Relaxed structures: Sr2TiMnO6

A uniaxial stress strained Sr2TiMnO6 along [110]. Positive strain is tensile. The atoms and the rest of the lattice relaxed, so that the only stress is the imposed one.

Sr2TiMnO6 (P4/mmm), -1.2% uniaxial strain along [110], spin-polarized, not the ground state, relaxed in PBEsol (Quantum ESPRESSO):
{"group": "Cmmm", "cell": {"a": 5.378, "b": 5.46, "c": 7.656}, "sites": [["Mn", "2b", 0, 0.5, 0], ["O", "4e", 0.25, 0.25, 0], ["O", "4f", 0.25, 0.25, 0.5], ["O", "4l", 0, 0.5, 0.2439], ["Sr", "4k", 0, 0, 0.2433], ["Ti", "2c", 0, 0.5, 0.5]]}

Sr2TiMnO6 (P4/mmm), +1.2% uniaxial strain along [110], spin-polarized, not the ground state, relaxed in PBEsol (Quantum ESPRESSO):
{"group": "Cmmm", "cell": {"a": 5.428, "b": 5.509, "c": 7.615}, "sites": [["Mn", "2b", 0, 0.5, 0], ["O", "4e", 0.25, 0.25, 0], ["O", "4f", 0.25, 0.25, 0.5], ["O", "4l", 0, 0.5, 0.244], ["Sr", "4k", 0, 0, 0.2435], ["Ti", "2c", 0, 0.5, 0.5]]}

Sr2TiMnO6 (P4/mmm), +2.4% uniaxial strain along [110], spin-polarized, not the ground state, relaxed in PBEsol (Quantum ESPRESSO):
{"group": "Cmmm", "cell": {"a": 5.414, "b": 5.574, "c": 7.595}, "sites": [["Mn", "2b", 0, 0.5, 0], ["O", "4e", 0.25, 0.25, 0], ["O", "4f", 0.25, 0.25, 0.5], ["O", "4l", 0, 0.5, 0.2441], ["Sr", "4k", 0, 0, 0.2436], ["Ti", "2c", 0, 0.5, 0.5]]}

Sr2TiMnO6 (P4/mmm), +2.4% uniaxial strain along [110], other dimensions held, spin-polarized, not the ground state, relaxed in PBEsol (Quantum ESPRESSO):
{"group": "Cmmm", "cell": {"a": 5.444, "b": 5.574, "c": 7.635}, "sites": [["Mn", "2b", 0, 0.5, 0], ["O", "4e", 0.25, 0.25, 0], ["O", "4f", 0.25, 0.25, 0.5], ["O", "4l", 0, 0.5, 0.244], ["Sr", "4k", 0, 0, 0.2433], ["Ti", "2c", 0, 0.5, 0.5]]}
